Relaxed structures: Cd5HgSe6

In Cd5HgSe6, one Cd atom in 15 (site 2 of 2) was replaced by Zn or Au. All runs used one cell of 36 atoms, in which the atoms and the lattice relaxed.

Cd5HgSe6 (P31m), relaxed in PBEsol (VASP):
{"group": "P31m", "cell": {"a": 7.471, "c": 7.046}, "sites": [["Cd", "2b", "1/3", "2/3", 0.0007], ["Cd", "3c", 0, 0.6661, 0.4997], ["Hg", "1a", 0, 0, 0.0006], ["Se", "1a", 0, 0, 0.3785], ["Se", "2b", "1/3", "2/3", 0.3755], ["Se", "3c", 0, 0.6646, 0.8749]]}

Zn substituting for Cd (site 2 of 2) in Cd5HgSe6 (P31m), 1 in 15, relaxed in PBEsol (VASP):
{"group": "R3", "cell": {"a": 12.882, "c": 21.058}, "sites": [["Cd", "3a", 0, 0, 0.3336], ["Cd", "3a", 0, 0, 0.6671], ["Cd", "9b", 0.0026, 0.3356, 0.6665], ["Cd", "9b", 0.2196, 0.1095, 0.8349], ["Cd", "9b", 0.2199, 0.1099, 0.1643], ["Cd", "9b", 0.2218, 0.4445, 0.1672], ["Hg", "9b", 0.0024, 0.6672, 0.6666], ["Se", "3a", 0, 0, 0.2087], ["Se", "3a", 0, 0, 0.5422], ["Se", "3a", 0, 0, 0.882], ["Se", "9b", 0.0012, 0.6675, 0.8735], ["Se", "9b", 0.0016, 0.3338, 0.8744], ["Se", "9b", 0.2085, 0.1033, 0.0386], ["Se", "9b", 0.2211, 0.4445, 0.3758], ["Se", "9b", 0.2214, 0.4449, 0.0422], ["Zn", "3a", 0, 0, 0.9993]]}

Au substituting for Cd (site 2 of 2) in Cd5HgSe6 (P31m), 1 in 15, spin-polarized, relaxed in PBEsol (VASP):
{"group": "R3", "cell": {"a": 12.897, "c": 21.126}, "sites": [["Au", "3a", 0, 0, 0.3327], ["Cd", "3a", 0, 0, 0.6661], ["Cd", "3a", 0, 0, 0.9997], ["Cd", "9b", 0.0028, 0.3361, 0.9998], ["Cd", "9b", 0.2192, 0.1093, 0.1667], ["Cd", "9b", 0.222, 0.4443, 0.4999], ["Cd", "9b", 0.2221, 0.7778, 0.1661], ["Hg", "9b", 0.0039, 0.6703, 0.0005], ["Se", "3a", 0, 0, 0.2111], ["Se", "3a", 0, 0, 0.5415], ["Se", "3a", 0, 0, 0.8748], ["Se", "9b", 0.0005, 0.3337, 0.8748], ["Se", "9b", 0.0007, 0.667, 0.8743], ["Se", "9b", 0.2148, 0.1065, 0.3745], ["Se", "9b", 0.2201, 0.4447, 0.7083], ["Se", "9b", 0.2222, 0.1111, 0.7082]]}
